Relaxed structures: CsCaBr3

In CsCaBr3, every Ca atom was replaced by Ge or Cd. Each began in the structure of CsCaBr3, and the atoms and the lattice relaxed within its symmetry.

CsCdBr3 (Pm-3m), relaxed in PBE (Quantum ESPRESSO):
{"group": "Pm-3m", "cell": {"a": 5.618}, "sites": [["Br", "3c", 0, 0.5, 0.5], ["Cd", "1b", 0.5, 0.5, 0.5], ["Cs", "1a", 0, 0, 0]]}
